Relaxed structures: GaN

The amount of O in strained GaN was varied, by putting it in place of one N atom in cells of 48, 32 and 16 atoms. In each cell the atoms and the lattice normal to the strained plane relaxed.

GaN (P63mc), under +2% of biaxial strain in the (0001) plane, relaxed in r2SCAN (our DFT code):
{"group": "P6_3mc", "cell": {"a": 3.245, "c": 5.136}, "sites": [["Ga", "2b", "1/3", "2/3", 0.4969], ["N", "2b", "1/3", "2/3", 0.8781]]}

GaN (P63mc), under +2% of biaxial strain in the (0001) plane, relaxed in LDA (CP2K):
{"group": "P6_3mc", "cell": {"a": 3.245, "c": 5.106}, "sites": [["Ga", "2b", "1/3", "2/3", 0.4965], ["N", "2b", "1/3", "2/3", 0.8785]]}

O substituting for N in GaN (P63mc), under +2% of biaxial strain in the (0001) plane, 4.17% O, relaxed in PBEsol (our DFT code):
{"group": "R3", "cell": {"a": 11.241, "c": 15.483}, "sites": [["Ga", "3a", 0, 0, 0.3277], ["Ga", "3a", 0, 0, 0.6656], ["Ga", "3a", 0, 0, 0.9991], ["Ga", "9b", 0.0001, 0.6664, 0.4995], ["Ga", "9b", 0.0001, 0.1734, 0.5004], ["Ga", "9b", 0.0005, 0.5004, 0.6656], ["Ga", "9b", 0.0006, 0.1663, 0.8326], ["Ga", "9b", 0.166, 0.8325, 0.3325], ["Ga", "9b", 0.1666, 0.8328, 0.6661], ["Ga", "9b", 0.1669, 0.0007, 0.1655], ["N", "3a", 0, 0, 0.1262], ["N", "3a", 0, 0, 0.7921], ["N", "9b", 0, 0.6669, 0.9593], ["N", "9b", 0.0001, 0.1669, 0.2931], ["N", "9b", 0.0002, 0.5002, 0.4593], ["N", "9b", 0.1664, 0.833, 0.459], ["N", "9b", 0.1664, 0.8329, 0.1258], ["N", "9b", 0.1664, 0, 0.6256], ["N", "9b", 0.1667, 0.4999, 0.6259], ["O", "3a", 0, 0, 0.4587]]}

O substituting for N in GaN (P63mc), under +2% of biaxial strain in the (0001) plane, 4.17% O, relaxed in r2SCAN (our DFT code):
{"group": "R3", "cell": {"a": 11.241, "c": 15.484}, "sites": [["Ga", "3a", 0, 0, 0.3277], ["Ga", "3a", 0, 0, 0.6656], ["Ga", "3a", 0, 0, 0.9991], ["Ga", "9b", 0.0001, 0.6664, 0.4995], ["Ga", "9b", 0.0001, 0.1734, 0.5004], ["Ga", "9b", 0.0005, 0.5004, 0.6656], ["Ga", "9b", 0.0006, 0.1663, 0.8326], ["Ga", "9b", 0.1659, 0.8325, 0.3325], ["Ga", "9b", 0.1666, 0.8328, 0.6661], ["Ga", "9b", 0.1668, 0.0006, 0.1655], ["N", "3a", 0, 0, 0.1261], ["N", "3a", 0, 0, 0.792], ["N", "9b", 0, 0.5003, 0.1257], ["N", "9b", 0.0001, 0.6669, 0.9593], ["N", "9b", 0.0001, 0.1668, 0.2931], ["N", "9b", 0.0001, 0.5002, 0.4593], ["N", "9b", 0.1664, 0, 0.6255], ["N", "9b", 0.1665, 0.8329, 0.1258], ["N", "9b", 0.1667, 0.4999, 0.6259], ["O", "3a", 0, 0, 0.4587]]}

O substituting for N in GaN (P63mc), under +2% of biaxial strain in the (0001) plane, 6.25% O, relaxed in PBEsol (our DFT code):
32
Lattice="-4.8675 2.8103 -5.1739 -4.8676 2.8103 5.1741 3.245 5.6206 5.174" pbc="T T T"
Ga -4.87 4.685 -2.67
N -8.115 4.686 -0.635
O -4.869 4.685 -0.641
N -1.622 4.686 -0.635
Ga -1.617 0.934 -0.019
Ga -3.184 3.712 0.009
Ga -4.871 6.627 0.009
Ga -1.629 6.556 -0.006
N -6.488 3.749 1.953
N -3.248 3.749 1.952
N 0 3.749 1.957
N -8.115 6.558 1.962
N -4.868 6.554 1.953
N -1.62 6.557 1.955
N -3.247 9.367 1.957
Ga -4.867 4.684 2.575
Ga -1.623 4.689 2.576
Ga -6.492 7.497 2.576
Ga -3.239 7.491 2.574
Ga -0.004 7.495 2.576
N -4.864 4.682 4.54
N -1.626 4.685 4.539
N 1.622 4.677 4.537
N -3.239 7.498 4.537
N -0.002 7.493 4.539
Ga -3.242 3.745 5.161
Ga -4.862 6.554 5.155
Ga -1.624 6.563 5.168
Ga -3.307 9.336 5.183
N -1.621 6.556 7.129
Ga -3.239 7.49 7.748
Ga -0.004 7.492 7.75

O substituting for N in GaN (P63mc), under +2% of biaxial strain in the (0001) plane, 6.25% O, relaxed in r2SCAN (our DFT code):
32
Lattice="-4.8676 2.8103 -5.1745 -4.8675 2.8103 5.1745 3.2451 5.6206 5.1745" pbc="T T T"
N -6.491 3.747 -3.217
Ga -4.87 4.685 -2.67
N -8.115 4.686 -0.635
O -4.869 4.685 -0.641
N -1.623 4.686 -0.635
Ga -1.617 0.934 -0.019
Ga -3.185 3.712 0.009
Ga -4.871 6.627 0.009
Ga -1.629 6.556 -0.006
N -6.488 3.749 1.952
N -3.248 3.749 1.951
N 0 3.748 1.957
N -8.115 6.559 1.962
N -4.868 6.554 1.952
N -1.62 6.557 1.955
Ga -4.867 4.684 2.575
Ga -1.623 4.689 2.576
Ga -6.493 7.497 2.576
Ga -3.239 7.491 2.574
Ga -0.004 7.495 2.577
N -4.864 4.682 4.539
N -1.625 4.684 4.539
N 1.622 4.677 4.537
N -3.239 7.499 4.537
N -0.002 7.494 4.539
Ga -3.242 3.745 5.162
Ga -4.862 6.554 5.156
Ga -1.624 6.563 5.168
Ga -3.307 9.336 5.183
N -1.621 6.556 7.129
Ga -3.239 7.49 7.749
Ga -0.004 7.492 7.751

O substituting for N in GaN (P63mc), under +2% of biaxial strain in the (0001) plane, 12.5% O, relaxed in PBEsol (our DFT code):
16
Lattice="-3.2451 -0.0012 -5.2024 3.2451 -0.0012 -5.2024 3.2451 -5.6206 -0.0013" pbc="T T T"
N 1.619 -4.688 -8.444
N 0 -1.873 -8.431
Ga 3.245 -3.745 -7.878
Ga 1.625 -0.942 -7.806
O 3.245 -3.734 -5.864
N 0 -3.747 -5.845
N -1.624 -0.946 -5.841
N 1.624 -0.946 -5.841
Ga 1.591 -4.71 -5.205
Ga 4.899 -4.71 -5.205
Ga 0 -1.872 -5.21
Ga 3.245 -1.829 -5.184
N 1.626 -4.687 -3.241
N 0 -1.869 -3.241
Ga 3.245 -3.745 -2.615
Ga 1.62 -0.941 -2.603

O substituting for N in GaN (P63mc), under +2% of biaxial strain in the (0001) plane, 12.5% O, relaxed in r2SCAN (our DFT code):
16
Lattice="-3.2451 -0.0012 -5.2037 3.2451 -0.0012 -5.2037 3.2451 -5.6206 -0.0013" pbc="T T T"
N 1.62 -4.688 -8.446
N 0 -1.873 -8.434
Ga 3.245 -3.745 -7.878
Ga 1.625 -0.942 -7.807
O 3.245 -3.734 -5.866
N 0 -3.747 -5.847
N -1.624 -0.945 -5.842
N 1.624 -0.945 -5.842
Ga 1.592 -4.71 -5.206
Ga 4.898 -4.71 -5.206
Ga 0 -1.872 -5.21
Ga 3.245 -1.831 -5.186
N 1.625 -4.687 -3.242
N 0 -1.87 -3.241
Ga 3.245 -3.745 -2.615
Ga 1.62 -0.941 -2.604

O substituting for N in GaN (P63mc), under +2% of biaxial strain in the (0001) plane, 12.5% O, relaxed in LDA (CP2K):
16
Lattice="-3.2451 -0.0012 -5.1672 3.2451 -0.0012 -5.1672 3.2451 -5.6206 -0.0013" pbc="T T T"
N 1.62 -4.688 -8.384
N 0 -1.873 -8.372
Ga 3.245 -3.745 -7.822
Ga 1.625 -0.942 -7.755
N 0 -3.747 -5.804
O 3.245 -3.734 -5.82
N -1.624 -0.946 -5.799
N 1.624 -0.946 -5.799
Ga 1.591 -4.71 -5.173
Ga 4.899 -4.71 -5.173
Ga 0 -1.872 -5.177
Ga 3.245 -1.83 -5.153
N 1.625 -4.687 -3.217
N 0 -1.87 -3.217
Ga 3.245 -3.745 -2.6
Ga 1.62 -0.941 -2.588
